Orthorhombic PtSi2C2Sn from first principles

This crystal was modelled from GeSi2C2Sn (Imm2; itself made from SiC by substitution) by replacing Ge by Pt.

Method
The geometry is from PBE (420 eV cutoff) under symmetry constraints.

Computing times, on virtual CPUs of a shared Intel Xeon (Granite Rapids) server
Method | k-points | One run
PBE | 10×10×10 | 2.3 min on 1 CPU
One run is the wall time to compute the 6-atom cell from scratch, at fixed geometry with those k-points, plus any analysis of its bands, orbitals and charges, which differs between methods.

The density of states is a broadened average over interpolated bands, and can be 20% or more from the value at the Fermi level itself. The orbitals' densities at the program's own Fermi level add up to more than the PBE density of states. Two such values in three are over 10% too low, and some by half. The formation energy's elemental references include diamond-cubic C.

Structure
{"space_group": "Imm2 (No. 44)", "abc_angstrom": [3.069, 3.23, 17.398], "angles": [90, 90, 90], "sites": [["C", "2a", 0, 0, 0.9851], ["C", "2a", 0, 0, 0.3631], ["Si", "2b", 0.5, 0, 0.0488], ["Si", "2b", 0.5, 0, 0.4235], ["Pt", "2a", 0, 0, 0.6494], ["Sn", "2b", 0, 0.5, 0.2801]]}

Properties
Formation energy (eV/atom): PBE gives −0.041
Volume per atom (Å³): PBE gives 14.37
Density of states at E_F (states/eV per atom): PBE gives 0.19

It has no band gap in PBE. The machine-learned potential SevenNet-l3i5 has no result, as it relaxes the parent to another structure.